Relaxed structures from a DFT study of Hf on Si's site in Si2ON2 (Cmc21)

They can include metastable forms and reference structures, such as a clean host or a free molecule. Learned potentials proposed many of the starting structures, and made any amorphous part.

A periodic cell (HfN32O16Si31, charge -1, net moment 1 μB), relaxed in HSE06:
80
Lattice="8.8846 -5.5009 0 -8.8846 -5.5009 0 0 -5.5009 -9.712" pbc="T T T"
Si -1.537 -15.541 -9.7
Si -2.928 -12.941 -9.699
Si 2.944 -12.907 -9.707
Si -1.581 -10.194 -9.694
Si 1.577 -10.216 -9.707
Si 2.827 -7.457 -9.708
Si -2.821 -7.393 -9.706
O 4.498 -12.496 -9.573
O -4.494 -12.563 -9.497
O 0.001 -9.893 -9.458
N 1.961 -11.711 -8.953
N 2.539 -9.003 -8.966
N 2.677 -14.359 -8.881
N -1.987 -11.696 -8.942
N 6.952 -11.652 -8.941
N 6.21 -8.96 -8.927
N -2.494 -8.929 -8.943
N 1.847 -6.327 -8.94
Si -1.569 -11.86 -7.284
Si 1.578 -11.878 -7.286
Si -2.829 -9.086 -7.261
Si 2.852 -9.115 -7.279
Si 5.958 -9.096 -7.257
Si 1.555 -6.376 -7.293
Si -1.563 -6.312 -7.285
Si -5.935 -9.096 -7.246
O 0.002 -12.217 -7.067
O -4.381 -9.441 -6.928
O 4.405 -9.43 -6.928
O -0.012 -6.648 -6.934
N -2.506 -13.084 -6.515
N 2.517 -13.098 -6.513
N 1.915 -10.356 -6.539
N -6.913 -10.35 -6.549
N -1.89 -10.334 -6.525
N 6.916 -10.321 -6.512
N -2.482 -7.57 -6.521
N 2.485 -7.606 -6.527
Si 1.585 -10.212 -4.858
Si -6.011 -7.474 -4.856
Si 2.891 -7.455 -4.874
Si -2.867 -7.442 -4.851
Si -1.572 -4.694 -4.851
Si 1.579 -4.723 -4.874
Si -1.547 -10.187 -4.843
Si 6.033 -7.433 -4.843
O 0.022 -9.862 -4.586
O -4.443 -7.146 -4.597
O 4.458 -7.115 -4.607
O 0.009 -4.404 -4.629
N 1.915 -11.756 -4.157
N -1.929 -11.694 -4.091
N -6.397 -8.982 -4.107
N 2.546 -8.969 -4.143
N -2.479 -8.947 -4.095
N 6.428 -8.935 -4.085
N -1.974 -6.189 -4.085
N 1.962 -6.225 -4.102
Si 2.913 -9.118 -2.473
Si -7.295 -6.386 -2.479
Si -2.886 -9.109 -2.423
Si -1.594 -6.366 -2.414
Si 1.563 -6.386 -2.431
Si 7.314 -6.324 -2.407
Si -2.824 -3.589 -2.414
Si 2.852 -3.632 -2.433
O 0.01 -12.118 -2.173
O -4.462 -9.439 -2.222
O 4.485 -9.379 -2.199
O -0.015 -6.676 -2.232
N 2.01 -10.387 -1.851
N -2.026 -10.367 -1.653
N -6.422 -7.638 -1.682
N -2.554 -7.585 -1.671
N 2.473 -7.639 -1.657
N 6.46 -7.607 -1.654
N -1.94 -4.851 -1.654
N 1.94 -4.88 -1.671
O -0.35 -8.899 -0.272
Hf 1.237 -9.991 -0.032

A periodic cell (HfN32O16Si31, charge -2), relaxed in HSE06:
80
Lattice="8.8846 -5.5009 0 -8.8846 -5.5009 0 0 -5.5009 -9.712" pbc="T T T"
Si 2.914 -12.871 -9.693
Hf 1.127 -15.55 -9.588
O -4.439 -12.571 -9.557
O 4.479 -12.499 -9.547
O 0 -9.834 -9.507
N -2.526 -14.422 -8.988
N -1.947 -11.663 -8.996
N 1.947 -11.649 -8.96
N 6.997 -11.646 -9.036
N 2.545 -8.953 -8.986
N -2.491 -8.893 -9.006
N 2.553 -14.291 -8.854
N 1.92 -6.306 -8.936
O 0.074 -5.03 -7.925
Si -1.29 -6.153 -7.387
Si -1.572 -11.796 -7.32
Si 1.586 -11.806 -7.284
Si 6.005 -9.074 -7.316
Si -2.798 -8.962 -7.311
Si 2.859 -9.017 -7.291
Si 1.421 -6.257 -7.294
Si -5.939 -9.043 -7.229
O 0.003 -12.139 -7.086
O 4.429 -9.363 -7.047
O -4.358 -9.314 -7.015
O 0.021 -6.979 -6.75
N -2.505 -13.038 -6.575
N -1.9 -10.267 -6.587
N 2.51 -7.518 -6.555
N -2.45 -7.448 -6.619
N 2.505 -13.032 -6.505
N -6.752 -10.346 -6.458
N 1.939 -10.285 -6.545
N 6.863 -10.305 -6.506
Si -2.841 -7.36 -4.965
Si -1.567 -10.133 -4.906
Si 1.577 -10.137 -4.871
Si -6 -7.387 -4.855
Si 2.872 -7.389 -4.905
Si 6.015 -7.404 -4.904
Si -1.572 -4.652 -4.887
Si 1.611 -4.662 -4.864
O 0.019 -4.359 -4.674
O 0.002 -9.836 -4.616
O -4.422 -7.072 -4.641
O 4.451 -7.088 -4.624
N -1.949 -11.656 -4.176
N -2.5 -8.883 -4.179
N 1.938 -11.664 -4.142
N -6.417 -8.885 -4.097
N 2.499 -8.89 -4.129
N 6.411 -8.897 -4.121
N 1.976 -6.16 -4.079
N -1.947 -6.149 -4.114
Si 2.844 -9.075 -2.451
Si -2.904 -9.046 -2.512
Si -7.341 -6.302 -2.474
Si -1.577 -6.313 -2.457
Si 7.264 -6.301 -2.492
Si -2.88 -3.556 -2.459
Si 1.582 -6.32 -2.426
Si 2.83 -3.537 -2.44
O -0.041 -12.121 -2.252
O 4.43 -9.381 -2.225
O -4.478 -9.309 -2.247
O 0 -6.618 -2.198
N -2.101 -10.338 -1.774
N 1.883 -10.299 -1.803
N -6.442 -7.55 -1.685
N -2.476 -7.569 -1.707
N 6.385 -7.561 -1.716
N -1.959 -4.804 -1.7
N 1.952 -4.809 -1.677
N 2.468 -7.575 -1.645
Si -1.497 -10.099 -0.126
Si -2.871 -7.422 -0.033
Si 1.581 -4.65 -0.005
Si -1.581 -4.644 -0.031
Si -2.831 -1.856 -0.03
Si 2.865 -1.92 -0.013

A periodic cell (HfN32O16Si31, charge -3, net moment 1 μB), relaxed in HSE06:
80
Lattice="8.8846 -5.5009 0 -8.8846 -5.5009 0 0 -5.5009 -9.712" pbc="T T T"
Si 2.909 -12.876 -9.696
Hf 1.089 -15.506 -9.6
O -4.439 -12.569 -9.561
O 4.474 -12.471 -9.581
O -0.005 -9.838 -9.503
N -2.57 -14.45 -8.995
N -1.956 -11.665 -8.992
N 1.959 -11.641 -8.956
N 6.969 -11.645 -9.005
N 2.546 -8.954 -8.985
N -2.505 -8.894 -9
N 2.63 -14.298 -8.864
N 1.915 -6.31 -8.924
O 0.072 -5.055 -7.892
Si -1.284 -6.154 -7.384
Si -1.57 -11.806 -7.322
Si 1.586 -11.811 -7.289
Si 5.994 -9.087 -7.327
Si -2.8 -8.965 -7.303
Si 2.854 -9.013 -7.289
Si 1.398 -6.246 -7.303
Si -5.927 -9.044 -7.242
O 0.004 -12.129 -7.065
O 4.419 -9.362 -7.019
O -4.351 -9.319 -6.971
O 0.015 -6.987 -6.711
N -2.504 -13.047 -6.577
N -1.898 -10.273 -6.588
N -2.449 -7.457 -6.608
N 2.5 -7.517 -6.555
N 2.505 -13.035 -6.506
N -6.751 -10.339 -6.46
N 1.934 -10.287 -6.548
N 6.855 -10.307 -6.498
Si -2.839 -7.364 -4.96
Si -1.569 -10.139 -4.906
Si 1.58 -10.14 -4.872
Si -5.999 -7.389 -4.858
Si 2.867 -7.387 -4.911
Si 6.013 -7.407 -4.907
Si -1.575 -4.652 -4.886
Si 1.612 -4.659 -4.869
O 0.017 -4.36 -4.677
O 0.002 -9.848 -4.618
O -4.421 -7.081 -4.639
O 4.449 -7.095 -4.631
N -1.965 -11.654 -4.179
N -2.494 -8.884 -4.176
N 1.956 -11.659 -4.144
N -6.421 -8.882 -4.094
N 2.495 -8.886 -4.135
N 6.416 -8.894 -4.114
N 1.981 -6.153 -4.082
N -1.956 -6.146 -4.109
Si 2.84 -9.07 -2.454
Si -2.895 -9.05 -2.507
Si -7.341 -6.299 -2.473
Si -1.581 -6.312 -2.452
Si 7.277 -6.301 -2.492
Si -2.878 -3.548 -2.451
Si 1.586 -6.316 -2.429
Si 2.832 -3.531 -2.435
O -0.034 -12.18 -2.343
O -4.476 -9.315 -2.256
O 4.431 -9.377 -2.237
O 0 -6.595 -2.224
N -2.078 -10.334 -1.785
N 1.877 -10.292 -1.821
N -2.489 -7.563 -1.712
N 2.49 -7.558 -1.665
N 6.395 -7.557 -1.708
N -6.436 -7.545 -1.683
N -1.964 -4.802 -1.694
N 1.949 -4.802 -1.676
Si -1.429 -10.094 -0.134
Si -2.868 -7.442 -0.028
Si 1.581 -4.651 -0.002
Si -1.59 -4.646 -0.023
Si 2.859 -1.906 -0.001
Si -2.837 -1.84 -0.019

A periodic cell (HfN32O16Si31, charge +1, net moment 1 μB), relaxed in HSE06:
80
Lattice="8.8846 -5.5009 0 -8.8846 -5.5009 0 0 -5.5009 -9.712" pbc="T T T"
Si -1.57 -10.194 -9.711
O 4.523 -12.451 -9.585
O -4.538 -12.568 -9.507
O -0.002 -9.9 -9.451
O -0.442 -14.957 -9.293
N 1.963 -11.714 -8.968
N 2.506 -8.995 -8.985
N -1.985 -11.707 -8.948
N 6.954 -11.703 -8.944
N -2.505 -8.955 -8.948
N 6.153 -8.912 -8.936
N -6.127 -8.844 -8.894
N 1.836 -6.303 -8.945
Si 1.588 -11.876 -7.295
Si -1.549 -11.848 -7.279
Si -2.826 -9.098 -7.258
Si 2.823 -9.112 -7.302
Si 1.575 -6.363 -7.269
Si -1.564 -6.332 -7.262
Si -5.905 -9.081 -7.236
Si 5.953 -9.079 -7.167
O 0.011 -12.229 -7.09
O 4.402 -9.447 -7.036
O -0.003 -6.626 -6.972
O -4.366 -9.458 -6.91
N -6.908 -10.332 -6.566
N 1.909 -10.349 -6.553
N -2.5 -13.068 -6.516
N 2.541 -13.083 -6.525
N -1.867 -10.329 -6.531
N 6.922 -10.319 -6.525
N -2.487 -7.573 -6.526
N 2.509 -7.599 -6.545
Si 1.587 -10.196 -4.872
Si -6 -7.456 -4.863
Si -2.869 -7.428 -4.855
Si 2.901 -7.44 -4.884
Si -1.549 -4.681 -4.852
Si 1.592 -4.706 -4.883
Si -1.53 -10.169 -4.85
Si 6.036 -7.412 -4.833
O 0.03 -9.832 -4.578
O -4.436 -7.117 -4.586
O 4.465 -7.091 -4.616
O 0.022 -4.378 -4.642
N 1.904 -11.745 -4.174
N 2.569 -8.962 -4.168
N -1.915 -11.679 -4.097
N -6.375 -8.972 -4.122
N -2.482 -8.938 -4.104
N 6.427 -8.929 -4.104
N -1.945 -6.185 -4.104
N 1.955 -6.219 -4.119
Si -2.915 -9.082 -2.455
Si 2.939 -9.1 -2.504
Si -7.307 -6.37 -2.507
Si -1.562 -6.358 -2.439
Si 1.57 -6.387 -2.448
Si 7.316 -6.337 -2.428
Si -2.818 -3.6 -2.436
Si 2.836 -3.624 -2.448
O -4.472 -9.406 -2.183
O 4.497 -9.39 -2.196
O -0.002 -6.725 -2.204
O 0.006 -12.064 -2.14
N 2.003 -10.358 -1.879
N -2.046 -10.351 -1.668
N -6.449 -7.625 -1.702
N -2.528 -7.58 -1.677
N 2.483 -7.639 -1.663
N 6.468 -7.614 -1.669
N -1.926 -4.856 -1.669
N 1.929 -4.877 -1.69
Si -2.98 -7.323 -0.051
Hf 1.4 -10.009 -0.024
Si 2.973 -7.376 -0.014
Si 1.566 -4.724 -0.016
Si 7.095 -4.703 -0.006
Si -2.834 -1.952 -0.016
Si 2.779 -1.973 -0.027

A periodic cell (HfN32O16Si31, charge +2), relaxed in HSE06:
80
Lattice="8.8846 -5.5009 0 -8.8846 -5.5009 0 0 -5.5009 -9.712" pbc="T T T"
O 4.415 -12.468 -9.7
Si 7.116 -10.137 -9.663
Si 2.88 -7.291 -9.709
Si 1.49 -10.066 -9.62
O -0.064 -9.749 -9.608
O -4.46 -12.449 -9.514
O -0.287 -15.192 -9.206
N -1.924 -11.675 -8.967
N 1.931 -11.621 -8.955
N 6.152 -8.912 -8.964
N 6.82 -11.658 -8.94
N -6.759 -11.353 -8.864
N -2.585 -8.917 -8.942
N 2.416 -8.794 -8.928
N -5.982 -10.042 -8.749
Si 1.625 -11.93 -7.281
Si -1.517 -11.837 -7.295
Si 2.831 -9.069 -7.26
Si 5.953 -9.037 -7.262
Si -1.611 -6.291 -7.295
Si -5.858 -9.363 -7.15
Si -2.8 -9.084 -7.232
O -0.027 -6.645 -7.195
Si 1.532 -6.297 -7.24
O 0.047 -12.262 -7.109
O 4.391 -9.37 -6.978
O -4.304 -9.476 -6.749
N 1.953 -10.387 -6.569
N -1.788 -10.3 -6.551
N -6.33 -7.738 -6.634
N -2.508 -13.027 -6.539
N 6.917 -10.283 -6.534
N -2.469 -7.554 -6.52
N 2.432 -7.571 -6.526
N 1.942 -4.903 -6.362
Si -1.498 -10.161 -4.858
Si 1.607 -10.245 -4.894
Si -6.003 -7.55 -4.918
Si -2.869 -7.434 -4.862
Si 2.885 -7.427 -4.888
Si 6.011 -7.365 -4.868
Si -1.619 -4.649 -4.858
Si 1.514 -4.73 -4.747
O 0.071 -9.862 -4.564
O -4.456 -7.209 -4.619
O 4.43 -7.028 -4.622
O -0.043 -4.394 -4.52
N 1.93 -11.81 -4.223
N 2.584 -8.978 -4.207
N -1.935 -11.649 -4.1
N -2.418 -8.916 -4.1
N 6.374 -8.883 -4.12
N -2.02 -6.149 -4.098
N -6.408 -9.011 -4.024
N 1.891 -6.273 -4.045
Si 2.942 -9.168 -2.575
Si 1.435 -6.466 -2.454
Si -7.312 -6.431 -2.544
Si -2.843 -3.521 -2.454
Si -2.813 -9.072 -2.443
Si -1.688 -6.292 -2.432
Si 7.343 -6.307 -2.434
Si 2.957 -3.626 -2.386
O 0.015 -12.189 -2.217
O -4.378 -9.45 -2.175
O 4.468 -9.277 -2.176
O -0.102 -6.584 -2.121
N 1.982 -10.4 -1.935
N -1.902 -10.3 -1.656
N -2.532 -7.563 -1.667
N 6.435 -7.548 -1.673
N -2.026 -4.8 -1.672
N 2.301 -7.745 -1.59
N -6.435 -7.643 -1.644
N 2.236 -5.095 -1.494
Si 2.987 -6.557 -0.491
Hf 1.423 -9.487 -0.262
Si -2.914 -7.381 0.001
Si -1.655 -4.651 -0.011
Si -2.875 -1.912 -0.027

A periodic cell (HfN32O16Si31, charge -4), relaxed in HSE06:
80
Lattice="8.8846 -5.5009 0 -8.8846 -5.5009 0 0 -5.5009 -9.712" pbc="T T T"
Si 2.882 -12.92 -9.7
O -4.45 -12.553 -9.574
O 4.461 -12.59 -9.558
O 0.021 -9.851 -9.481
N -2.534 -14.391 -8.963
N 1.971 -11.652 -8.956
N -1.966 -11.634 -8.971
N 6.925 -11.601 -8.982
N 2.562 -8.951 -8.979
N -2.454 -8.865 -8.976
N 2.443 -14.326 -8.874
N 1.926 -6.311 -8.916
O 0.086 -5.08 -7.919
Si -1.297 -6.129 -7.37
Si -1.581 -11.758 -7.294
Si 1.594 -11.786 -7.279
Si -5.992 -9.041 -7.258
Si 2.862 -8.99 -7.282
Si 6.016 -9.036 -7.292
Si -2.818 -8.937 -7.295
Si 1.377 -6.228 -7.301
O 0.002 -12.084 -7.097
O -4.394 -9.296 -7.085
O 4.436 -9.321 -7.023
O -0.004 -6.999 -6.733
N -1.925 -10.236 -6.554
N -2.489 -7.426 -6.587
N -2.482 -13.008 -6.539
N 2.486 -13.03 -6.505
N 1.954 -10.268 -6.544
N 6.867 -10.274 -6.485
N 2.504 -7.495 -6.547
N -6.76 -10.341 -6.448
Si -1.559 -10.102 -4.863
Si 1.584 -10.121 -4.854
Si 2.915 -7.376 -4.906
Si -2.885 -7.344 -4.935
Si 1.621 -4.664 -4.852
Si -1.577 -4.633 -4.863
Si -6.064 -7.353 -4.831
Si 6.085 -7.336 -4.844
O 0.023 -4.438 -4.684
O 0.014 -9.72 -4.646
O -4.469 -7.052 -4.634
O 4.492 -7.049 -4.63
N -2.524 -8.857 -4.152
N -1.882 -11.6 -4.128
N 1.875 -11.637 -4.144
N -6.425 -8.879 -4.096
N 2.559 -8.884 -4.144
N 6.443 -8.861 -4.102
N 2.012 -6.158 -4.071
N -1.994 -6.123 -4.09
O -0.012 -1.992 -2.898
Si -2.916 -9.069 -2.48
Si 2.897 -9.106 -2.463
Si -7.677 -6.388 -2.454
Si 7.669 -6.36 -2.425
Si -1.586 -6.303 -2.442
Si 1.595 -6.329 -2.428
Si -2.794 -3.482 -2.426
Si 2.784 -3.494 -2.425
O 4.504 -9.279 -2.212
O -4.514 -9.227 -2.227
O 0.001 -6.612 -2.233
N 1.989 -10.356 -1.858
N -2.15 -10.366 -1.765
N -2.47 -7.559 -1.687
N 2.458 -7.595 -1.656
N -6.527 -7.541 -1.662
N 6.513 -7.522 -1.666
N -1.938 -4.794 -1.677
N 1.962 -4.821 -1.671
Si -1.534 -10.099 -0.157
Hf 1.073 -10.151 -0.035
Si -2.878 -7.403 -0.02
Si 1.606 -4.653 -0.001
Si -1.567 -4.623 -0.01
Si 2.847 -1.908 -0.034
Si -2.817 -1.835 -0.032

A periodic cell (HfN32O16Si31, charge +1, net moment 1 μB), relaxed in HSE06:
80
Lattice="8.8846 -5.5009 0 -8.8846 -5.5009 0 0 -5.5009 -9.712" pbc="T T T"
Si -1.593 -10.198 -9.701
Si 7.093 -10.157 -9.66
Si -2.834 -7.477 -9.702
O 4.463 -12.638 -9.503
O -4.449 -12.439 -9.523
O -0.031 -9.803 -9.486
O -0.323 -15.184 -9.196
N -1.913 -11.72 -8.958
N 1.965 -11.573 -8.981
N 6.117 -8.94 -8.959
N 2.429 -8.772 -8.968
N 6.849 -11.689 -8.938
N -6.755 -11.369 -8.88
N -2.521 -8.972 -8.921
N -5.949 -10.074 -8.773
Si -1.527 -11.864 -7.285
Si 1.604 -11.868 -7.309
Si 5.934 -9.063 -7.257
Si 2.817 -9.035 -7.295
Si -1.597 -6.308 -7.289
Si 1.548 -6.272 -7.252
Si -5.875 -9.315 -7.2
Si -2.793 -9.105 -7.224
O -0.01 -6.628 -7.182
O 0.044 -12.248 -7.101
O 4.368 -9.369 -6.972
O -4.322 -9.424 -6.777
N 2.56 -13.175 -6.676
N 1.916 -10.33 -6.589
N -2.495 -13.067 -6.525
N -1.831 -10.343 -6.525
N 6.89 -10.313 -6.523
N -2.427 -7.584 -6.51
N 2.453 -7.534 -6.54
N 1.93 -4.853 -6.398
Si -5.996 -7.483 -4.961
Si 1.59 -10.192 -4.908
Si -2.859 -7.439 -4.858
Si 2.883 -7.385 -4.892
Si 6.017 -7.396 -4.855
Si -1.609 -4.671 -4.851
Si -1.524 -10.178 -4.84
Si 1.533 -4.685 -4.768
O -4.442 -7.139 -4.668
O 0.042 -9.84 -4.576
O 4.445 -7.039 -4.631
O -0.037 -4.378 -4.556
N 1.928 -11.753 -4.247
N 2.572 -8.934 -4.223
N -1.935 -11.675 -4.085
N -6.405 -8.929 -4.094
N -2.464 -8.938 -4.094
N 6.38 -8.912 -4.103
N -1.978 -6.177 -4.087
N 1.934 -6.208 -4.05
Si 2.936 -9.119 -2.587
Si -7.318 -6.36 -2.562
Si -2.874 -9.085 -2.435
Si -1.609 -6.336 -2.42
Si 1.52 -6.33 -2.41
Si 7.321 -6.326 -2.415
Si -2.834 -3.571 -2.433
Si 2.875 -3.552 -2.428
O 0.01 -12.155 -2.216
O -4.449 -9.399 -2.193
O 4.469 -9.344 -2.199
O -0.033 -6.668 -2.138
N 1.941 -10.326 -1.969
N -2.508 -7.586 -1.663
N 6.431 -7.587 -1.651
N -6.403 -7.534 -1.684
N -1.967 -4.833 -1.66
N 1.956 -4.821 -1.667
N -1.972 -10.328 -1.648
N 2.388 -7.676 -1.64
Hf 1.412 -9.507 -0.231
Si 2.918 -7.209 -0.062
Si -2.914 -7.404 -0.001
Si -5.997 -7.275 -0.029
Si 1.54 -4.553 -0.015

A periodic cell (HfN32O16Si31, charge +2), relaxed in DD-RSH-CAM:
80
Lattice="8.8846 -5.5009 0 -8.8846 -5.5009 0 0 -5.5009 -9.712" pbc="T T T"
Si -2.914 -12.887 -9.709
Si 7.096 -10.146 -9.665
Si 2.873 -7.304 -9.702
Si 1.497 -10.083 -9.613
O -0.058 -9.826 -9.619
O -4.467 -12.505 -9.55
O -0.293 -15.243 -9.275
N -1.96 -11.667 -8.953
N 6.788 -11.651 -8.922
N 1.976 -11.614 -8.939
N -2.546 -8.906 -8.936
N 6.182 -8.902 -8.949
N 2.39 -8.795 -8.916
N -6.744 -11.369 -8.839
N -5.996 -10.059 -8.727
Si 1.628 -11.92 -7.278
Si -1.522 -11.827 -7.294
Si 2.825 -9.063 -7.254
Si 5.952 -9.026 -7.257
Si -1.618 -6.28 -7.288
Si -2.79 -9.072 -7.233
O -0.033 -6.568 -7.204
Si 1.53 -6.294 -7.224
O 0.048 -12.196 -7.146
Si -5.857 -9.363 -7.143
O 4.387 -9.3 -7.003
O -4.304 -9.413 -6.8
N 1.986 -10.396 -6.551
N -6.368 -7.75 -6.617
N -2.472 -13.036 -6.526
N -1.824 -10.307 -6.537
N 6.877 -10.289 -6.522
N -2.434 -7.56 -6.505
N 2.389 -7.586 -6.508
N 1.987 -4.922 -6.339
Si 1.609 -10.253 -4.888
Si -1.506 -10.172 -4.853
Si -6.01 -7.558 -4.911
Si -2.868 -7.445 -4.858
Si 2.88 -7.439 -4.885
Si 6.017 -7.379 -4.865
Si -1.623 -4.663 -4.857
O -4.456 -7.273 -4.656
O 4.433 -7.097 -4.664
Si 1.519 -4.743 -4.742
O 0.065 -9.927 -4.596
O -0.043 -4.465 -4.568
N 1.962 -11.803 -4.204
N 2.546 -8.97 -4.188
N -1.967 -11.646 -4.089
N -2.397 -8.913 -4.087
N 6.415 -8.88 -4.108
N -2.056 -6.146 -4.085
N -6.446 -9.003 -4.009
N 1.933 -6.265 -4.026
Si 2.948 -9.153 -2.571
Si -7.307 -6.414 -2.537
Si -2.829 -3.514 -2.45
Si -2.822 -9.06 -2.441
Si 1.443 -6.456 -2.448
Si -1.686 -6.287 -2.43
Si 7.333 -6.295 -2.433
Si 2.942 -3.611 -2.382
O 0.016 -12.094 -2.242
O -4.392 -9.372 -2.202
O 4.477 -9.2 -2.224
O -0.094 -6.523 -2.167
N 2.039 -10.406 -1.922
N -2.493 -7.568 -1.653
N 6.486 -7.562 -1.659
N -2.054 -4.808 -1.66
N -1.971 -10.314 -1.647
N 2.282 -7.741 -1.579
N -6.475 -7.647 -1.629
N 2.25 -5.096 -1.481
Si 2.996 -6.568 -0.489
Hf 1.433 -9.518 -0.262
O 4.429 -6.992 -0.05
Si -1.653 -4.659 -0.009
Si -2.863 -1.913 -0.029

A periodic cell (HfN32O16Si31, charge +1, net moment 1 μB), relaxed in DD-RSH-CAM:
80
Lattice="8.8846 -5.5009 0 -8.8846 -5.5009 0 0 -5.5009 -9.712" pbc="T T T"
Si -1.593 -10.2 -9.7
Si 7.082 -10.158 -9.664
Si -2.824 -7.474 -9.701
O 4.466 -12.703 -9.559
O -4.459 -12.498 -9.56
O -0.024 -9.874 -9.516
O -0.318 -15.235 -9.267
N 2.006 -11.575 -8.968
N 2.405 -8.783 -8.952
N -1.953 -11.703 -8.944
N 6.805 -11.672 -8.92
N -6.74 -11.398 -8.85
N -2.472 -8.951 -8.911
N 6.157 -8.923 -8.945
N -5.952 -10.114 -8.744
Si 1.61 -11.869 -7.308
Si -1.53 -11.847 -7.285
Si 2.814 -9.035 -7.286
Si 5.938 -9.043 -7.253
Si -1.608 -6.29 -7.283
Si -5.867 -9.328 -7.191
Si -2.779 -9.087 -7.225
O -0.022 -6.553 -7.194
Si 1.542 -6.276 -7.234
O 0.043 -12.187 -7.139
O 4.371 -9.299 -6.997
O -4.314 -9.367 -6.827
N 2.52 -13.198 -6.659
N 1.956 -10.349 -6.573
N -2.464 -13.064 -6.513
N -1.859 -10.341 -6.513
N 6.858 -10.308 -6.512
N -2.401 -7.58 -6.495
N 2.403 -7.557 -6.519
N 1.974 -4.88 -6.374
Si -6.006 -7.5 -4.952
Si 1.593 -10.207 -4.905
Si -2.862 -7.443 -4.854
Si 2.876 -7.403 -4.888
Si 6.021 -7.402 -4.853
Si -1.529 -10.183 -4.837
Si -1.613 -4.677 -4.849
Si 1.536 -4.702 -4.762
O -4.447 -7.206 -4.699
O 4.443 -7.105 -4.671
O 0.041 -9.903 -4.606
O -0.037 -4.45 -4.595
N 1.958 -11.752 -4.228
N 2.536 -8.934 -4.205
N -1.972 -11.663 -4.075
N -6.444 -8.929 -4.077
N -2.437 -8.927 -4.084
N 6.422 -8.899 -4.091
N -2.02 -6.165 -4.074
N 1.967 -6.208 -4.035
Si 2.94 -9.106 -2.584
Si -7.313 -6.349 -2.553
Si -2.879 -9.065 -2.435
Si -1.617 -6.321 -2.418
Si 1.52 -6.323 -2.409
Si 7.312 -6.305 -2.415
Si -2.822 -3.552 -2.431
Si 2.863 -3.545 -2.422
O 0.005 -12.061 -2.246
O -4.456 -9.319 -2.225
O 4.479 -9.257 -2.243
O -0.037 -6.598 -2.179
N 2.006 -10.34 -1.95
N -6.454 -7.548 -1.665
N 1.989 -4.833 -1.65
N -2.031 -10.331 -1.641
N 2.359 -7.678 -1.633
N -2.478 -7.585 -1.65
N 6.477 -7.587 -1.638
N -2 -4.832 -1.648
Hf 1.435 -9.543 -0.224
Si 2.926 -7.208 -0.076
Si -2.915 -7.403 0
Si 1.546 -4.573 -0.009
Si 2.878 -1.797 -0.02

A periodic cell (HfN32O16Si31), relaxed in DD-RSH-CAM:
80
Lattice="8.8846 -5.5009 0 -8.8846 -5.5009 0 0 -5.5009 -9.712" pbc="T T T"
Si -1.579 -10.209 -9.699
Si 7.071 -10.132 -9.677
O -4.532 -12.549 -9.576
O 4.525 -12.521 -9.632
O 0.002 -9.962 -9.487
O -0.353 -15.086 -9.387
N 1.995 -11.707 -8.952
N 2.505 -8.996 -8.962
N -2.017 -11.697 -8.94
N 6.909 -11.673 -8.927
N -2.462 -8.934 -8.934
N 6.106 -8.933 -8.94
N -6.144 -8.827 -8.868
N 1.88 -6.324 -8.922
Si 1.582 -11.868 -7.292
Si -1.566 -11.848 -7.288
Si -2.807 -9.078 -7.253
Si 2.83 -9.103 -7.277
Si 1.568 -6.356 -7.267
Si -1.581 -6.295 -7.267
Si -5.905 -9.068 -7.227
Si 5.927 -9.061 -7.247
O 0.005 -12.167 -7.121
O -0.012 -6.537 -7.005
O -4.357 -9.375 -6.929
O 4.381 -9.355 -6.934
N -2.481 -13.074 -6.512
N 2.497 -13.092 -6.508
N 1.928 -10.357 -6.541
N -6.865 -10.344 -6.545
N -1.9 -10.335 -6.517
N 6.864 -10.312 -6.519
N -2.438 -7.574 -6.506
N 2.442 -7.607 -6.519
Si 1.587 -10.211 -4.869
Si -6.009 -7.472 -4.862
Si 2.89 -7.451 -4.881
Si -2.86 -7.437 -4.85
Si -1.575 -4.687 -4.866
Si 1.583 -4.72 -4.879
Si -1.544 -10.184 -4.845
Si 6.037 -7.425 -4.846
O 0.008 -4.458 -4.693
O 0.025 -9.91 -4.606
O -4.438 -7.198 -4.63
O 4.459 -7.16 -4.648
N 1.942 -11.744 -4.162
N 2.525 -8.954 -4.152
N -1.961 -11.672 -4.079
N -6.429 -8.967 -4.106
N -2.444 -8.928 -4.087
N 6.472 -8.913 -4.087
N -1.994 -6.17 -4.082
N 1.984 -6.214 -4.098
Si 2.945 -9.092 -2.508
Si -7.295 -6.37 -2.505
Si -2.903 -9.073 -2.441
Si 1.566 -6.38 -2.436
Si -1.588 -6.347 -2.422
Si 7.311 -6.301 -2.412
Si -2.794 -3.57 -2.429
Si 2.832 -3.62 -2.444
O -4.475 -9.344 -2.253
O 0.011 -11.992 -2.193
O 4.511 -9.29 -2.245
O -0.012 -6.647 -2.239
N 2.084 -10.388 -1.882
N -6.489 -7.645 -1.683
N -2.503 -7.587 -1.653
N 1.97 -4.89 -1.668
N -1.957 -4.848 -1.652
N -2.081 -10.347 -1.645
N 2.44 -7.657 -1.645
N 6.518 -7.606 -1.647
Hf 1.45 -10.052 -0.036
Si -2.971 -7.409 -0.002
Si 2.972 -7.386 -0.005
Si 1.578 -4.727 -0.002
Si 2.81 -1.985 -0.018
Si -2.812 -1.934 -0.005
